Relaxed structures: In3Al3AsSb5

One point defect at a time was put into In3Al3AsSb5: Al vacancy (next to 4 Sb); In-on-Sb antisite (site 2 of 5); As-on-Sb antisite (site 4 of 5). The perfect cell has 24 atoms. Its lattice was held, and the atoms relaxed.

A neutral Al vacancy (next to 4 Sb) in In3Al3AsSb5 (Pm), 24-atom cell, relaxed in PBEsol (VASP):
23
Lattice="-7.6443 4.4447 -0.0135 7.6443 4.4447 0.0135 -0.0191 4.4447 -10.8346" pbc="T T T"
Sb -1.262 6.667 -10.249
Sb 2.578 8.765 -10.176
Sb -5.066 9.014 -10.189
Sb -1.378 11.112 -10.216
In -1.262 6.667 -7.435
In -5.13 8.912 -7.345
In 2.514 8.867 -7.332
In -1.251 11.112 -7.347
Sb -2.548 4.477 -6.269
Sb -2.548 8.857 -6.269
Sb 1.227 6.667 -6.172
Sb -6.342 6.667 -6.129
Al 1.162 6.667 -3.473
Al 1.252 2.222 -3.362
In -2.517 4.603 -3.413
In -2.517 8.731 -3.413
As 0.092 4.458 -2.708
Sb 3.738 6.667 -2.679
As 0.092 8.876 -2.708
Sb -3.963 6.667 -1.899
Al 0.033 4.491 -0.215
Al 0.033 8.843 -0.215
Al 3.759 6.667 -0.017

A neutral In-on-Sb antisite (site 2 of 5) in In3Al3AsSb5 (Pm), 24-atom cell, relaxed in PBEsol (VASP):
24
Lattice="-7.6443 4.4447 -0.0135 7.6443 4.4447 0.0135 -0.0191 4.4447 -10.8346" pbc="T T T"
Al 3.805 6.667 -10.826
Sb -1.272 6.667 -10.185
Sb -5.138 8.886 -10.054
Sb -1.245 11.112 -10.143
Sb 2.506 8.893 -10.04
In -1.167 6.667 -7.416
In -1.232 11.112 -7.322
In 2.447 4.531 -7.242
In 2.447 8.803 -7.242
Sb -2.534 4.469 -6.342
Sb -2.534 8.865 -6.342
Sb -6.368 6.667 -6.138
In 1.199 6.667 -5.931
In -2.443 4.439 -3.53
In -2.443 8.895 -3.53
Al 1.163 2.222 -3.439
Al 1.119 6.667 -3.342
Sb -3.909 6.667 -2.651
As 0.088 4.42 -2.65
Sb 3.722 6.667 -2.638
As 0.088 8.914 -2.65
Al 0.01 4.436 -0.186
Al 0.01 8.898 -0.186
Al 3.807 6.667 -0.003

A neutral As-on-Sb antisite (site 4 of 5) in In3Al3AsSb5 (Pm), 24-atom cell, relaxed in PBEsol (VASP):
24
Lattice="-7.6443 4.4447 -0.0135 7.6443 4.4447 0.0135 -0.0191 4.4447 -10.8346" pbc="T T T"
Al 3.792 6.679 -10.827
Al 3.792 11.1 -10.827
Sb -1.259 6.683 -10.134
Sb -1.259 11.096 -10.134
Sb -5.127 8.889 -10.012
Sb 2.498 8.889 -9.983
In -1.302 6.755 -7.306
In -1.302 11.024 -7.306
In -5.052 8.889 -7.161
In 2.492 8.889 -7.155
Sb -2.516 4.445 -6.327
As -2.53 8.889 -6.339
Sb -6.422 6.677 -6.125
Sb 1.223 6.657 -6.111
In -2.454 8.889 -3.662
In -2.449 4.445 -3.519
Al 1.156 2.214 -3.444
Al 1.156 6.676 -3.444
As 0.105 4.445 -2.684
Sb 3.731 6.648 -2.652
Sb -3.914 6.686 -2.666
As 0.072 8.889 -2.683
Al 0.023 4.445 -0.202
Al 0.009 8.889 -0.173
